HfPb5C3Ge3 (P3m1)

HfPb5C3Ge3 was derived from SnSi5C3Ge3 (P3m1; itself made from SiC by substitution) by replacing Sn by Pb, then replacing Pb by Hf, then replacing Si by Pb.

Structure relaxed by PBEsol in the program GPAW. Relaxed separately: the machine-learned potential PET-OMat-S.

Computing times, on virtual CPUs of a shared server
Method | k-points | One run
PBEsol (GPAW) | 11×11×1 | 1.7 min on 6 CPUs
r2SCAN (VASP) | 11×11×1 | not given
PET-OMat-S | n/a | under 1 s on 1 CPU
One run is the wall time to compute the 12-atom cell from scratch, at fixed geometry with those k-points, plus any analysis of its bands, orbitals and charges, which differs between methods.

A machine-learned potential finds that this structure, once disturbed, distorts and gains at least 183 meV per atom. The density of states is a broadened average over interpolated bands, and can be 20% or more from the value at the Fermi level itself. The formation energy's elemental references include diamond-cubic C.

The crystal is trigonal, P3m1 (No. 156), with a = 3.569 Å, c = 24.062 Å. Its sites are C 1b (1/3, 2/3, 0.8355), 1c (2/3, 1/3, 0.7062), 1a (0, 0, 0.5776); Pb 1c (2/3, 1/3, 0.8002), 1a (0, 0, 0.6709), 1c (2/3, 1/3, 0.1479), 1b (1/3, 2/3, 0.5411), 1b (1/3, 2/3, 0.9307); Ge 1b (1/3, 2/3, 0.4274), 1a (0, 0, 0.2387), 1c (2/3, 1/3, 0.0214); Hf 1a (0, 0, 0.3486).

At 0 K, PET-OMat-S finds it unstable, with imaginary vibration at the zone centre (down to 46i cm⁻¹). In PBEsol it is unstable against its elements.

Property | Method and value
Formation energy (eV/atom) | PBEsol gives 0.956, PET-OMat-S gives 0.943
Volume per atom (Å³) | PBEsol gives 22.12, PET-OMat-S gives 24.03
Density of states within 0.4 eV of E_F (states/eV per atom) | PBEsol gives 0.48

It has no band gap in PBEsol.